Relaxed structures: TiTaIr2

In TiTaIr2, one Ta atom in 8 was replaced by Nb or Mo. All runs used one cell of 32 atoms, in which the atoms and the lattice relaxed.

TiTaIr2 (P4/mmm), relaxed in r2SCAN+D3(BJ):
{"group": "P4/mmm", "cell": {"a": 2.906, "c": 7.167}, "sites": [["Ir", "2h", 0.5, 0.5, 0.2269], ["Ta", "1b", 0, 0, 0.5], ["Ti", "1a", 0, 0, 0]]}

TiTaIr2 (P4/mmm), relaxed in HSE06:
{"group": "P4/mmm", "cell": {"a": 2.917, "c": 7.149}, "sites": [["Ir", "2h", 0.5, 0.5, 0.2223], ["Ta", "1b", 0, 0, 0.5], ["Ti", "1a", 0, 0, 0]]}

TiTaIr2 (P4/mmm), relaxed in HISS:
{"group": "P4/mmm", "cell": {"a": 2.911, "c": 7.117}, "sites": [["Ir", "2h", 0.5, 0.5, 0.2207], ["Ta", "1b", 0, 0, 0.5], ["Ti", "1a", 0, 0, 0]]}

Nb substituting for Ta in TiTaIr2 (P4/mmm), 1 in 8, relaxed in r2SCAN:
{"group": "I4/mmm", "cell": {"a": 8.259, "c": 14.383}, "sites": [["Ir", "16n", 0, 0.2498, 0.1367], ["Ir", "16n", 0, 0.2505, 0.3627], ["Nb", "2b", 0, 0, 0.5], ["Ta", "2a", 0, 0, 0], ["Ta", "4c", 0, 0.5, 0], ["Ta", "8h", 0.2492, 0.2492, 0.5], ["Ti", "4d", 0, 0.5, 0.25], ["Ti", "4e", 0, 0, 0.2499], ["Ti", "8f", 0.25, 0.25, 0.25]]}

Nb substituting for Ta in TiTaIr2 (P4/mmm), 1 in 8, relaxed in PBEsol:
{"group": "I4/mmm", "cell": {"a": 8.191, "c": 14.387}, "sites": [["Ir", "16n", 0, 0.2498, 0.1352], ["Ir", "16n", 0, 0.2503, 0.3642], ["Nb", "2b", 0, 0, 0.5], ["Ta", "2a", 0, 0, 0], ["Ta", "4c", 0, 0.5, 0], ["Ta", "8h", 0.249, 0.249, 0.5], ["Ti", "4d", 0, 0.5, 0.25], ["Ti", "4e", 0, 0, 0.2499], ["Ti", "8f", 0.25, 0.25, 0.25]]}

Nb substituting for Ta in TiTaIr2 (P4/mmm), 1 in 8, relaxed in r2SCAN+D3(BJ):
{"group": "I4/mmm", "cell": {"a": 8.222, "c": 14.328}, "sites": [["Ir", "16n", 0, 0.2498, 0.1365], ["Ir", "16n", 0, 0.2504, 0.3628], ["Nb", "2b", 0, 0, 0.5], ["Ta", "2a", 0, 0, 0], ["Ta", "4c", 0, 0.5, 0], ["Ta", "8h", 0.2492, 0.2492, 0.5], ["Ti", "4d", 0, 0.5, 0.25], ["Ti", "4e", 0, 0, 0.2499], ["Ti", "8f", 0.25, 0.25, 0.25]]}

Nb substituting for Ta in TiTaIr2 (P4/mmm), 1 in 8, relaxed in HSE06:
{"group": "I4/mmm", "cell": {"a": 8.251, "c": 14.296}, "sites": [["Ir", "16n", 0, 0.2498, 0.1387], ["Ir", "16n", 0, 0.2503, 0.3608], ["Nb", "2b", 0, 0, 0.5], ["Ta", "2a", 0, 0, 0], ["Ta", "4c", 0, 0.5, 0], ["Ta", "8h", 0.2491, 0.2491, 0.5], ["Ti", "4d", 0, 0.5, 0.25], ["Ti", "4e", 0, 0, 0.2499], ["Ti", "8f", 0.25, 0.25, 0.25]]}

Nb substituting for Ta in TiTaIr2 (P4/mmm), 1 in 8, relaxed in HISS:
{"group": "I4/mmm", "cell": {"a": 8.232, "c": 14.24}, "sites": [["Ir", "16n", 0, 0.2499, 0.1394], ["Ir", "16n", 0, 0.2503, 0.36], ["Nb", "2b", 0, 0, 0.5], ["Ta", "2a", 0, 0, 0], ["Ta", "4c", 0, 0.5, 0], ["Ta", "8h", 0.249, 0.249, 0.5], ["Ti", "4d", 0, 0.5, 0.25], ["Ti", "4e", 0, 0, 0.2499], ["Ti", "8f", 0.25, 0.25, 0.25]]}

Mo substituting for Ta in TiTaIr2 (P4/mmm), 1 in 8, relaxed in r2SCAN:
{"group": "I4/mmm", "cell": {"a": 8.211, "c": 14.489}, "sites": [["Ir", "16n", 0, 0.2485, 0.3642], ["Ir", "16n", 0, 0.2502, 0.1338], ["Mo", "2b", 0, 0, 0.5], ["Ta", "2a", 0, 0, 0], ["Ta", "4c", 0, 0.5, 0], ["Ta", "8h", 0.2425, 0.2425, 0.5], ["Ti", "4d", 0, 0.5, 0.25], ["Ti", "4e", 0, 0, 0.2482], ["Ti", "8f", 0.25, 0.25, 0.25]]}

Mo substituting for Ta in TiTaIr2 (P4/mmm), 1 in 8, relaxed in PBEsol:
{"group": "I4/mmm", "cell": {"a": 8.144, "c": 14.498}, "sites": [["Ir", "16n", 0, 0.2483, 0.3656], ["Ir", "16n", 0, 0.2502, 0.1325], ["Mo", "2b", 0, 0, 0.5], ["Ta", "2a", 0, 0, 0], ["Ta", "4c", 0, 0.5, 0], ["Ta", "8h", 0.2426, 0.2426, 0.5], ["Ti", "4d", 0, 0.5, 0.25], ["Ti", "4e", 0, 0, 0.2481], ["Ti", "8f", 0.25, 0.25, 0.25]]}

Mo substituting for Ta in TiTaIr2 (P4/mmm), 1 in 8, relaxed in r2SCAN+D3(BJ):
{"group": "I4/mmm", "cell": {"a": 8.176, "c": 14.428}, "sites": [["Ir", "16n", 0, 0.2484, 0.3643], ["Ir", "16n", 0, 0.2502, 0.134], ["Mo", "2b", 0, 0, 0.5], ["Ta", "2a", 0, 0, 0], ["Ta", "4c", 0, 0.5, 0], ["Ta", "8h", 0.2432, 0.2432, 0.5], ["Ti", "4d", 0, 0.5, 0.25], ["Ti", "4e", 0, 0, 0.2483], ["Ti", "8f", 0.25, 0.25, 0.25]]}

Mo substituting for Ta in TiTaIr2 (P4/mmm), 1 in 8, relaxed in HSE06:
{"group": "I4/mmm", "cell": {"a": 8.232, "c": 14.301}, "sites": [["Ir", "16n", 0, 0.2485, 0.3609], ["Ir", "16n", 0, 0.2502, 0.1382], ["Mo", "2b", 0, 0, 0.5], ["Ta", "2a", 0, 0, 0], ["Ta", "4c", 0, 0.5, 0], ["Ta", "8h", 0.2441, 0.2441, 0.5], ["Ti", "4d", 0, 0.5, 0.25], ["Ti", "4e", 0, 0, 0.2486], ["Ti", "8f", 0.25, 0.25, 0.25]]}
